Relaxed structures: AuNiPdSn

Films of AuNiPdSn with (11-20) faces were cut to different thicknesses. Each has the bulk's composition, and bare surfaces. The in-plane lattice was held at the bulk's, and all atoms relaxed.

The (11-20) surface of AuNiPdSn (P3m1), 8.0 Å film, relaxed in PBEsol (GPAW):
16
Lattice="5.1553 0 0 0 6.91 0 0 0 18.9856" pbc="T T F"
Ni 0.072 1.139 6.306
Au 2.633 1.118 6.458
Sn 0.735 3.524 6.57
Pd 4.238 5.776 6.688
Pd 4.179 2.312 8.34
Sn 0.962 6.902 8.337
Au 2.617 4.559 8.557
Ni 0.029 4.613 8.68
Ni 0.029 1.158 10.305
Au 2.617 1.104 10.429
Sn 0.962 3.447 10.648
Pd 4.179 5.767 10.646
Pd 4.238 2.321 12.297
Sn 0.735 0.069 12.415
Au 2.633 4.573 12.528
Ni 0.072 4.594 12.68
